KNaAlGaTe4 (I222)

KNaAlGaTe4 was modelled from KNaAl2Te4 (I422; itself made from KInTe2 by substitution) by replacing 50% of the Al by Ga in an ordered pattern.

The geometry is from PBEsol (our DFT code, 420 eV cutoff) under symmetry constraints. Single-point runs followed with G0W0@PBE (VASP). Values from the machine-learned potential PET-OMAD-S+D3(BJ) follow a separate relaxation.

Computing times, on virtual CPUs of a shared Intel Xeon (Granite Rapids) server
Method | k-points | One run
PBEsol (our DFT code) | 5×5×5 | 96 s on 1 CPU
r2SCAN (VASP) | 5×5×5 | not given
HSE06 (our DFT code) | 3×3×3 | 2.3 min on 2 CPUs
G0W0@PBE (VASP) | 2×2×2 | not given
PET-OMAD-S+D3(BJ) | n/a | under 1 s on 1 CPU
One run is the wall time to compute the 8-atom cell from scratch, at fixed geometry with those k-points, plus any analysis of its bands, orbitals and charges, which differs between methods.

The G0W0@PBE k-mesh misses a band edge, which was reached by a step of 0.12 eV along the PBEsol bands. Spin-orbit coupling is left out of the properties listed below, though the crystal holds Te.

The crystal is orthorhombic (I222). Its primitive cell in extended XYZ format, in Å:
8
Lattice="3.4208 -4.1612 4.1378 3.4208 4.1612 -4.1378 -3.4208 4.1612 4.1378" pbc="T T T"
Na 3.421 0 0
Ga 0 0 4.138
Al 0 4.161 0
K 0 0 0
Te 1.708 5.594 -1.43
Te 1.712 -1.433 2.708
Te 1.712 1.433 5.567
Te 1.708 2.728 1.43

At 0 K, PBEsol finds no imaginary vibration at the zone centre.

Method | Band gap (eV) | Formation energy (eV/atom) | Volume per atom (Å³) | Bulk modulus (GPa)
PBEsol | 0.80 | −0.656 | 29.45 | 23
G0W0@PBE | 1.73 | n/a | n/a | n/a
PET-OMAD-S+D3(BJ) | n/a | −0.648 | 27.09 | 28

In PBEsol the gap is indirect; the valence edge is mainly Te p; the conduction edge is mainly Te p and Ga s. Local-orbital PBE in the program CP2K disagrees on the volume per atom, giving 31.78 Å³. r2SCAN in the program VASP disagrees on the formation energy, giving −0.828 eV/atom.